Relaxed structures: MgB2C2

Films of MgB2C2 with (001) faces were cut to different thicknesses. Each has the bulk's composition, and bare surfaces. The in-plane lattice was held at the bulk's, and all atoms relaxed.

MgB2C2 (Pnnm), relaxed in r2SCAN+D3(BJ):
{"group": "Pnnm", "cell": {"a": 4.602, "b": 7.138, "c": 2.76}, "sites": [["B", "4g", 0.1145, 0.729, 0.5], ["C", "4g", 0.2166, 0.2198, 0.5], ["Mg", "2a", 0, 0, 0]]}

The (001) surface of MgB2C2 (Pnnm), 5.5 Å film, relaxed in HSE06:
20
Lattice="4.607 0 0 0 7.2238 0 0 0 17.1487" pbc="T T F"
Mg 2.303 3.612 6.214
C 1.054 1.92 6.456
C 3.553 5.304 6.456
B 4.406 2.248 6.981
B 0.201 4.976 6.981
Mg 0 0 7.409
B 1.805 1.775 7.827
B 2.802 5.448 7.827
C 3.316 2.122 7.954
C 1.291 5.101 7.954
C 1.012 1.49 9.194
C 3.595 5.734 9.194
B 4.108 1.836 9.322
B 0.499 5.387 9.322
Mg 2.303 3.612 9.739
B 2.102 1.364 10.167
B 2.505 5.86 10.167
C 3.357 1.692 10.693
C 1.25 5.532 10.693
Mg 0 0 10.935

The (001) surface of MgB2C2 (Pnnm), 5.5 Å film, relaxed in PBEsol:
20
Lattice="4.6172 0 0 0 7.1697 0 0 0 17.1487" pbc="T T F"
Mg 2.309 3.585 6.207
C 1.05 1.897 6.458
C 3.567 5.272 6.458
B 4.404 2.26 6.971
B 0.213 4.91 6.971
Mg 0 0 7.427
B 1.808 1.758 7.826
B 2.809 5.411 7.826
C 3.317 2.122 7.956
C 1.3 5.048 7.956
C 1.008 1.463 9.193
C 3.609 5.707 9.193
B 4.117 1.827 9.323
B 0.5 5.343 9.323
Mg 2.309 3.585 9.722
B 2.095 1.325 10.178
B 2.522 5.844 10.178
C 3.358 1.688 10.691
C 1.259 5.482 10.691
Mg 0 0 10.942

The (001) surface of MgB2C2 (Pnnm), 5.5 Å film, relaxed in r2SCAN:
20
Lattice="4.6169 0 0 0 7.2038 0 0 0 17.1487" pbc="T T F"
Mg 2.308 3.602 6.226
C 1.054 1.902 6.46
C 3.563 5.302 6.46
B 4.406 2.24 6.964
B 0.211 4.964 6.964
Mg 0 0 7.421
B 1.814 1.764 7.826
B 2.803 5.44 7.826
C 3.325 2.116 7.948
C 1.292 5.087 7.948
C 1.017 1.486 9.201
C 3.6 5.718 9.201
B 4.123 1.838 9.323
B 0.494 5.366 9.323
Mg 2.308 3.602 9.728
B 2.098 1.362 10.185
B 2.519 5.842 10.185
C 3.363 1.7 10.688
C 1.254 5.504 10.688
Mg 0 0 10.923

The (001) surface of MgB2C2 (Pnnm), 5.5 Å film, relaxed in r2SCAN+D3(BJ):
20
Lattice="4.6025 0 0 0 7.1359 0 0 0 17.1487" pbc="T T F"
Mg 2.301 3.568 6.216
C 1.057 1.873 6.457
C 3.546 5.263 6.457
B 4.401 2.227 6.963
B 0.202 4.909 6.963
Mg 0 0 7.437
B 1.815 1.743 7.824
B 2.787 5.393 7.824
C 3.322 2.101 7.949
C 1.28 5.035 7.949
C 1.021 1.467 9.199
C 3.582 5.669 9.199
B 4.116 1.825 9.324
B 0.486 5.31 9.324
Mg 2.301 3.568 9.712
B 2.1 1.341 10.186
B 2.503 5.795 10.186
C 3.358 1.695 10.692
C 1.244 5.44 10.692
Mg 0 0 10.932

The (001) surface of MgB2C2 (Pnnm), 6.9 Å film, relaxed in HSE06:
25
Lattice="4.607 0 0 0 7.2238 0 0 0 18.5316" pbc="T T F"
Mg 2.303 3.612 6.149
C 1.089 1.891 6.466
C 3.518 5.333 6.466
B 4.415 2.179 6.936
B 0.192 5.045 6.936
Mg 0 0 7.563
B 1.81 1.74 7.867
C 3.331 2.06 7.917
C 1.276 5.164 7.917
B 2.797 5.484 7.867
C 1.052 1.597 9.266
B 4.155 1.943 9.266
Mg 2.303 3.612 9.266
B 0.452 5.281 9.266
C 3.555 5.627 9.266
C 3.331 2.06 10.614
C 1.276 5.164 10.614
B 1.81 1.74 10.665
B 2.797 5.484 10.665
Mg 0 0 10.968
B 4.415 2.179 11.595
B 0.192 5.045 11.595
C 1.089 1.891 12.066
C 3.518 5.333 12.066
Mg 2.303 3.612 12.383

The (001) surface of MgB2C2 (Pnnm), 6.9 Å film, relaxed in PBEsol:
25
Lattice="4.6172 0 0 0 7.1697 0 0 0 18.5316" pbc="T T F"
Mg 2.309 3.585 6.144
C 1.091 1.864 6.466
C 3.526 5.306 6.466
B 4.418 2.183 6.921
B 0.199 4.987 6.921
Mg 0 0 7.567
B 1.818 1.717 7.865
C 3.338 2.052 7.916
C 1.28 5.118 7.916
B 2.799 5.453 7.865
C 1.057 1.569 9.266
B 4.168 1.93 9.266
Mg 2.309 3.585 9.266
B 0.449 5.24 9.266
C 3.561 5.6 9.266
C 3.338 2.052 10.616
C 1.28 5.118 10.616
B 1.818 1.717 10.666
B 2.799 5.453 10.666
Mg 0 0 10.964
B 4.418 2.183 11.611
B 0.199 4.987 11.611
C 1.091 1.864 12.065
C 3.526 5.306 12.065
Mg 2.309 3.585 12.387

The (001) surface of MgB2C2 (Pnnm), 6.9 Å film, relaxed in r2SCAN:
25
Lattice="4.6169 0 0 0 7.2038 0 0 0 18.5316" pbc="T T F"
Mg 2.308 3.602 6.156
C 1.086 1.875 6.467
C 3.531 5.329 6.467
B 4.414 2.172 6.919
B 0.203 5.032 6.919
Mg 0 0 7.567
B 1.816 1.73 7.864
C 3.338 2.058 7.913
C 1.279 5.146 7.913
B 2.801 5.474 7.864
C 1.055 1.588 9.266
B 4.167 1.939 9.266
Mg 2.308 3.602 9.266
B 0.45 5.265 9.266
C 3.562 5.616 9.266
C 3.338 2.058 10.619
C 1.279 5.146 10.619
B 1.816 1.73 10.668
B 2.801 5.474 10.668
Mg 0 0 10.965
B 4.414 2.172 11.612
B 0.203 5.032 11.612
C 1.086 1.875 12.065
C 3.531 5.329 12.065
Mg 2.308 3.602 12.375

The (001) surface of MgB2C2 (Pnnm), 6.9 Å film, relaxed in r2SCAN+D3(BJ):
25
Lattice="4.6025 0 0 0 7.1359 0 0 0 18.5316" pbc="T T F"
Mg 2.301 3.568 6.16
C 1.091 1.841 6.466
C 3.512 5.295 6.466
B 4.41 2.156 6.917
B 0.193 4.98 6.917
Mg 0 0 7.582
B 1.819 1.706 7.864
C 3.336 2.045 7.914
C 1.267 5.091 7.914
B 2.784 5.43 7.864
C 1.06 1.564 9.266
B 4.162 1.926 9.266
Mg 2.301 3.568 9.266
B 0.441 5.21 9.266
C 3.543 5.572 9.266
C 3.336 2.045 10.618
C 1.267 5.091 10.618
B 1.819 1.706 10.668
B 2.784 5.43 10.668
Mg 0 0 10.949
B 4.41 2.156 11.615
B 0.193 4.98 11.615
C 1.091 1.841 12.066
C 3.512 5.295 12.066
Mg 2.301 3.568 12.372

The (001) surface of MgB2C2 (Pnnm), 8.3 Å film, relaxed in HSE06:
30
Lattice="4.607 0 0 0 7.2238 0 0 0 19.9146" pbc="T T F"
Mg 2.303 3.612 6.197
C 1.058 1.896 6.466
C 3.549 5.328 6.466
B 4.403 2.23 6.973
B 0.204 4.993 6.973
Mg 0 0 7.3
B 1.788 1.792 7.875
C 3.307 2.126 7.939
C 1.3 5.098 7.939
B 2.819 5.432 7.875
C 1.028 1.641 9.252
B 4.125 1.982 9.306
B 0.482 5.242 9.306
C 3.579 5.583 9.252
Mg 2.303 3.612 9.401
Mg 0 0 10.513
B 1.821 1.63 10.608
B 2.786 5.593 10.608
C 3.332 1.971 10.663
C 1.275 5.252 10.663
C 1.003 1.486 11.976
B 4.091 1.82 12.04
B 0.516 5.404 12.04
C 3.604 5.738 11.976
Mg 2.303 3.612 12.614
B 2.1 1.381 12.942
B 2.507 5.842 12.942
C 3.362 1.716 13.449
C 1.245 5.508 13.449
Mg 0 0 13.717

The (001) surface of MgB2C2 (Pnnm), 8.3 Å film, relaxed in PBEsol:
30
Lattice="4.6172 0 0 0 7.1697 0 0 0 19.9146" pbc="T T F"
Mg 2.309 3.585 6.18
C 1.067 1.87 6.465
C 3.55 5.3 6.465
B 4.411 2.231 6.95
B 0.206 4.939 6.95
Mg 0 0 7.368
B 1.802 1.772 7.868
C 3.321 2.116 7.935
C 1.296 5.054 7.935
B 2.815 5.397 7.868
C 1.038 1.615 9.249
C 3.579 5.555 9.249
B 4.143 1.974 9.305
B 0.474 5.195 9.305
Mg 2.309 3.585 9.387
Mg 0 0 10.527
B 1.834 1.61 10.61
B 2.783 5.559 10.61
C 3.347 1.97 10.665
C 1.27 5.2 10.665
C 1.013 1.469 11.98
B 4.111 1.812 12.047
B 0.506 5.357 12.047
C 3.605 5.701 11.98
Mg 2.309 3.585 12.546
B 2.102 1.354 12.965
B 2.515 5.816 12.965
C 3.375 1.715 13.449
C 1.242 5.455 13.449
Mg 0 0 13.735

The (001) surface of MgB2C2 (Pnnm), 8.3 Å film, relaxed in r2SCAN:
30
Lattice="4.6169 0 0 0 7.2038 0 0 0 19.9146" pbc="T T F"
Mg 2.308 3.602 6.197
C 1.058 1.881 6.467
C 3.559 5.322 6.467
B 4.403 2.221 6.949
B 0.214 4.983 6.949
Mg 0 0 7.336
B 1.796 1.781 7.87
C 3.317 2.119 7.931
C 1.3 5.085 7.931
B 2.821 5.423 7.87
C 1.033 1.629 9.252
B 4.138 1.977 9.304
B 0.479 5.227 9.304
C 3.583 5.575 9.252
Mg 2.308 3.602 9.389
Mg 0 0 10.526
B 1.829 1.625 10.61
B 2.787 5.579 10.61
C 3.342 1.973 10.663
C 1.275 5.231 10.663
C 1.008 1.483 11.984
B 4.105 1.821 12.045
B 0.512 5.382 12.045
C 3.609 5.721 11.984
Mg 2.308 3.602 12.579
B 2.094 1.381 12.965
B 2.523 5.823 12.965
C 3.367 1.72 13.447
C 1.25 5.483 13.447
Mg 0 0 13.718

The (001) surface of MgB2C2 (Pnnm), 8.3 Å film, relaxed in r2SCAN+D3(BJ):
30
Lattice="4.6025 0 0 0 7.1359 0 0 0 19.9146" pbc="T T F"
Mg 2.301 3.568 6.191
C 1.066 1.849 6.467
C 3.537 5.287 6.467
B 4.4 2.201 6.945
B 0.203 4.935 6.945
Mg 0 0 7.405
B 1.803 1.754 7.867
C 3.319 2.1 7.933
C 1.284 5.036 7.933
B 2.8 5.382 7.867
C 1.041 1.601 9.251
B 4.136 1.965 9.305
B 0.467 5.171 9.305
C 3.562 5.535 9.251
Mg 2.301 3.568 9.377
Mg 0 0 10.537
B 1.835 1.603 10.609
B 2.768 5.533 10.609
C 3.342 1.967 10.664
C 1.261 5.169 10.664
C 1.017 1.468 11.982
B 4.104 1.814 12.047
B 0.499 5.322 12.047
C 3.585 5.668 11.982
Mg 2.301 3.568 12.51
B 2.099 1.367 12.97
B 2.504 5.769 12.97
C 3.367 1.719 13.447
C 1.235 5.417 13.447
Mg 0 0 13.723

The (001) surface of MgB2C2 (Pnnm), 9.7 Å film, relaxed in HSE06:
35
Lattice="4.607 0 0 0 7.2238 0 0 0 21.2975" pbc="T T F"
Mg 2.303 3.612 6.172
C 1.06 1.898 6.474
C 3.547 5.325 6.474
B 4.394 2.205 6.959
B 0.213 5.019 6.959
Mg 0 0 7.462
B 1.783 1.758 7.877
C 3.305 2.09 7.934
C 1.302 5.134 7.934
B 2.824 5.466 7.877
C 1.023 1.595 9.264
B 4.119 1.94 9.301
Mg 2.303 3.612 9.276
B 0.488 5.283 9.301
C 3.584 5.628 9.264
Mg 0 0 10.649
B 1.8 1.625 10.649
C 3.319 1.975 10.649
C 1.288 5.248 10.649
B 2.807 5.599 10.649
C 1.023 1.595 12.033
B 4.119 1.94 11.996
Mg 2.303 3.612 12.022
B 0.488 5.283 11.996
C 3.584 5.628 12.033
B 1.783 1.758 13.421
C 3.305 2.09 13.363
C 1.302 5.134 13.363
B 2.824 5.466 13.421
Mg 0 0 13.835
B 4.394 2.205 14.339
B 0.213 5.019 14.339
C 1.06 1.898 14.824
C 3.547 5.325 14.824
Mg 2.303 3.612 15.125

The (001) surface of MgB2C2 (Pnnm), 9.7 Å film, relaxed in PBEsol:
35
Lattice="4.6172 0 0 0 7.1697 0 0 0 21.2975" pbc="T T F"
Mg 2.309 3.585 6.161
C 1.067 1.872 6.471
C 3.55 5.298 6.471
B 4.401 2.208 6.938
B 0.216 4.962 6.938
Mg 0 0 7.479
B 1.797 1.739 7.871
C 3.319 2.081 7.929
C 1.299 5.088 7.929
B 2.82 5.43 7.871
C 1.034 1.574 9.261
B 4.137 1.929 9.297
Mg 2.309 3.585 9.275
B 0.48 5.241 9.297
C 3.583 5.595 9.261
Mg 0 0 10.649
B 1.811 1.603 10.649
C 3.334 1.962 10.649
C 1.283 5.208 10.649
B 2.806 5.567 10.649
C 1.034 1.574 12.037
B 4.137 1.929 12
Mg 2.309 3.585 12.022
B 0.48 5.241 12
C 3.583 5.595 12.037
B 1.797 1.739 13.426
C 3.319 2.081 13.368
C 1.299 5.088 13.368
B 2.82 5.43 13.426
Mg 0 0 13.819
B 4.401 2.208 14.36
B 0.216 4.962 14.36
C 1.067 1.872 14.826
C 3.55 5.298 14.826
Mg 2.309 3.585 15.136

The (001) surface of MgB2C2 (Pnnm), 9.7 Å film, relaxed in r2SCAN:
35
Lattice="4.6169 0 0 0 7.2038 0 0 0 21.2975" pbc="T T F"
Mg 2.308 3.602 6.174
C 1.059 1.883 6.473
C 3.558 5.321 6.473
B 4.393 2.197 6.936
B 0.224 5.007 6.936
Mg 0 0 7.469
B 1.791 1.749 7.871
C 3.314 2.086 7.926
C 1.302 5.118 7.926
B 2.826 5.455 7.871
C 1.028 1.587 9.262
B 4.132 1.937 9.298
Mg 2.308 3.602 9.272
B 0.485 5.267 9.298
C 3.589 5.617 9.262
Mg 0 0 10.649
B 1.807 1.619 10.649
C 3.329 1.975 10.649
C 1.288 5.229 10.649
B 2.81 5.585 10.649
C 1.028 1.587 12.035
B 4.132 1.937 12
Mg 2.308 3.602 12.025
B 0.485 5.267 12
C 3.589 5.617 12.035
B 1.791 1.749 13.426
C 3.314 2.086 13.372
C 1.302 5.118 13.372
B 2.826 5.455 13.426
Mg 0 0 13.828
B 4.393 2.197 14.361
B 0.224 5.007 14.361
C 1.059 1.883 14.825
C 3.558 5.321 14.825
Mg 2.308 3.602 15.123

The (001) surface of MgB2C2 (Pnnm), 9.7 Å film, relaxed in r2SCAN+D3(BJ):
35
Lattice="4.6025 0 0 0 7.1359 0 0 0 21.2975" pbc="T T F"
Mg 2.301 3.568 6.178
C 1.066 1.85 6.474
C 3.536 5.286 6.474
B 4.391 2.18 6.936
B 0.211 4.956 6.936
Mg 0 0 7.503
B 1.797 1.725 7.872
C 3.315 2.071 7.929
C 1.287 5.065 7.929
B 2.805 5.411 7.872
C 1.035 1.564 9.263
B 4.13 1.924 9.299
Mg 2.301 3.568 9.277
B 0.473 5.212 9.299
C 3.567 5.572 9.263
Mg 0 0 10.649
B 1.813 1.595 10.649
C 3.329 1.962 10.649
C 1.274 5.174 10.649
B 2.79 5.541 10.649
C 1.035 1.564 12.035
B 4.13 1.924 11.999
Mg 2.301 3.568 12.021
B 0.473 5.212 11.999
C 3.567 5.572 12.035
B 1.797 1.725 13.426
C 3.315 2.071 13.369
C 1.287 5.065 13.369
B 2.805 5.411 13.426
Mg 0 0 13.795
B 4.391 2.18 14.362
B 0.211 4.956 14.362
C 1.066 1.85 14.824
C 3.536 5.286 14.824
Mg 2.301 3.568 15.12
